Relaxed structures: As2Sb2Se3Te3

One point defect at a time was put into As2Sb2Se3Te3: As-on-Sb antisite (site 1 of 2); Te vacancy (site 2 of 3). The perfect cell has 30 atoms. Its lattice was held, and the atoms relaxed.

A neutral As-on-Sb antisite (site 1 of 2) in As2Sb2Se3Te3 (Cm), 30-atom cell, relaxed in PBE+D3(BJ) (VASP):
30
Lattice="0 6.9709 -0.0016 -6.0407 -3.4855 0.0008 0 -2.328 18.922" pbc="T T T"
As -4.018 -2.336 1.614
As -2.022 1.15 1.613
As 0 4.651 1.611
Te -2.013 -1.162 3.21
Te -4.028 2.323 3.209
Te 0 2.323 3.193
Te -4.027 0 6.066
Te 0 0 6.083
Te -2.014 3.485 6.065
Sb -4.023 -2.321 7.907
Sb -2.018 1.165 7.906
Sb 0 4.645 7.903
Se -1.995 -1.15 9.752
Se -4.046 2.336 9.752
Se 0 2.303 9.756
As -4.029 -0.007 11.393
As 0 -0.003 11.364
As -2.011 3.478 11.392
Se -4.004 -2.307 12.729
Se -2.037 1.178 12.728
Se 0 4.619 12.727
Te -1.935 -1.121 15.378
Te 0 2.227 15.377
Te -4.106 2.365 15.377
As 0 -0.004 17
Sb -4.027 -0.006 17.179
Sb -2.013 3.48 17.178
Se -4.072 -2.353 18.913
Se 0 -2.276 18.913
Se -1.969 1.132 18.912
